Relaxed structures: Ca2Au4GaGe3

Hydrostatic pressure was applied to Ca2Au4GaGe3. The atoms and the lattice relaxed at each pressure.

Ca2Au4GaGe3 (P-4m2), relaxed in AM05 (SIESTA):
{"group": "P-4m2", "cell": {"a": 4.274, "c": 11.028}, "sites": [["Au", "1a", 0, 0, 0], ["Au", "1b", 0.5, 0.5, 0], ["Au", "2g", 0, 0.5, 0.6389], ["Ca", "2g", 0, 0.5, 0.2381], ["Ga", "1c", 0.5, 0.5, 0.5], ["Ge", "1d", 0, 0, 0.5], ["Ge", "2g", 0, 0.5, 0.8638]]}

Ca2Au4GaGe3 (P-4m2), at 2 GPa, relaxed in r2SCAN (VASP):
{"group": "P-4m2", "cell": {"a": 4.281, "c": 10.865}, "sites": [["Au", "1a", 0, 0, 0], ["Au", "1b", 0.5, 0.5, 0], ["Au", "2g", 0, 0.5, 0.6368], ["Ca", "2g", 0, 0.5, 0.2428], ["Ga", "1c", 0.5, 0.5, 0.5], ["Ge", "1d", 0, 0, 0.5], ["Ge", "2g", 0, 0.5, 0.8642]]}

Ca2Au4GaGe3 (P-4m2), at 2 GPa, relaxed in PBEsol (Quantum ESPRESSO):
{"group": "P-4m2", "cell": {"a": 4.246, "c": 10.853}, "sites": [["Au", "1a", 0, 0, 0], ["Au", "1b", 0.5, 0.5, 0], ["Au", "2g", 0, 0.5, 0.6377], ["Ca", "2g", 0, 0.5, 0.2424], ["Ga", "1c", 0.5, 0.5, 0.5], ["Ge", "1d", 0, 0, 0.5], ["Ge", "2g", 0, 0.5, 0.864]]}

Ca2Au4GaGe3 (P-4m2), at 2 GPa, relaxed in AM05 (SIESTA):
{"group": "P-4m2", "cell": {"a": 4.238, "c": 10.991}, "sites": [["Au", "1a", 0, 0, 0], ["Au", "1b", 0.5, 0.5, 0], ["Au", "2g", 0, 0.5, 0.6393], ["Ca", "2g", 0, 0.5, 0.2393], ["Ga", "1c", 0.5, 0.5, 0.5], ["Ge", "1d", 0, 0, 0.5], ["Ge", "2g", 0, 0.5, 0.8632]]}

Ca2Au4GaGe3 (P-4m2), at 4 GPa, relaxed in r2SCAN (VASP):
{"group": "P-4m2", "cell": {"a": 4.245, "c": 10.829}, "sites": [["Au", "1a", 0, 0, 0], ["Au", "1b", 0.5, 0.5, 0], ["Au", "2g", 0, 0.5, 0.6371], ["Ca", "2g", 0, 0.5, 0.2433], ["Ga", "1c", 0.5, 0.5, 0.5], ["Ge", "1d", 0, 0, 0.5], ["Ge", "2g", 0, 0.5, 0.8637]]}

Ca2Au4GaGe3 (P-4m2), at 4 GPa, relaxed in PBEsol (Quantum ESPRESSO):
{"group": "P-4m2", "cell": {"a": 4.211, "c": 10.821}, "sites": [["Au", "1a", 0, 0, 0], ["Au", "1b", 0.5, 0.5, 0], ["Au", "2g", 0, 0.5, 0.638], ["Ca", "2g", 0, 0.5, 0.2429], ["Ga", "1c", 0.5, 0.5, 0.5], ["Ge", "1d", 0, 0, 0.5], ["Ge", "2g", 0, 0.5, 0.8634]]}

Ca2Au4GaGe3 (P-4m2), at 4 GPa, relaxed in mBEEF (VASP):
{"group": "P-4m2", "cell": {"a": 4.245, "c": 10.671}, "sites": [["Au", "1a", 0, 0, 0], ["Au", "1b", 0.5, 0.5, 0], ["Au", "2g", 0, 0.5, 0.6377], ["Ca", "2g", 0, 0.5, 0.2448], ["Ga", "1c", 0.5, 0.5, 0.5], ["Ge", "1d", 0, 0, 0.5], ["Ge", "2g", 0, 0.5, 0.8674]]}

Ca2Au4GaGe3 (P-4m2), at 4 GPa, relaxed in AM05 (SIESTA):
{"group": "P-4m2", "cell": {"a": 4.2, "c": 10.97}, "sites": [["Au", "1a", 0, 0, 0], ["Au", "1b", 0.5, 0.5, 0], ["Au", "2g", 0, 0.5, 0.6398], ["Ca", "2g", 0, 0.5, 0.2397], ["Ga", "1c", 0.5, 0.5, 0.5], ["Ge", "1d", 0, 0, 0.5], ["Ge", "2g", 0, 0.5, 0.8626]]}

Ca2Au4GaGe3 (P-4m2), at 8 GPa, relaxed in r2SCAN (VASP):
{"group": "P-4m2", "cell": {"a": 4.182, "c": 10.773}, "sites": [["Au", "1a", 0, 0, 0], ["Au", "1b", 0.5, 0.5, 0], ["Au", "2g", 0, 0.5, 0.6375], ["Ca", "2g", 0, 0.5, 0.244], ["Ga", "1c", 0.5, 0.5, 0.5], ["Ge", "1d", 0, 0, 0.5], ["Ge", "2g", 0, 0.5, 0.8628]]}

Ca2Au4GaGe3 (P-4m2), at 8 GPa, relaxed in PBEsol (Quantum ESPRESSO):
{"group": "P-4m2", "cell": {"a": 4.146, "c": 10.779}, "sites": [["Au", "1a", 0, 0, 0], ["Au", "1b", 0.5, 0.5, 0], ["Au", "2g", 0, 0.5, 0.6386], ["Ca", "2g", 0, 0.5, 0.2435], ["Ga", "1c", 0.5, 0.5, 0.5], ["Ge", "1d", 0, 0, 0.5], ["Ge", "2g", 0, 0.5, 0.8623]]}

Ca2Au4GaGe3 (P-4m2), at 8 GPa, relaxed in mBEEF (VASP):
{"group": "P-4m2", "cell": {"a": 4.181, "c": 10.646}, "sites": [["Au", "1a", 0, 0, 0], ["Au", "1b", 0.5, 0.5, 0], ["Au", "2g", 0, 0.5, 0.6358], ["Ca", "2g", 0, 0.5, 0.2451], ["Ga", "1c", 0.5, 0.5, 0.5], ["Ge", "1d", 0, 0, 0.5], ["Ge", "2g", 0, 0.5, 0.8617]]}

Ca2Au4GaGe3 (P-4m2), at 8 GPa, relaxed in AM05 (SIESTA):
{"group": "P-4m2", "cell": {"a": 4.136, "c": 10.927}, "sites": [["Au", "1a", 0, 0, 0], ["Au", "1b", 0.5, 0.5, 0], ["Au", "2g", 0, 0.5, 0.6402], ["Ca", "2g", 0, 0.5, 0.2407], ["Ga", "1c", 0.5, 0.5, 0.5], ["Ge", "1d", 0, 0, 0.5], ["Ge", "2g", 0, 0.5, 0.8615]]}
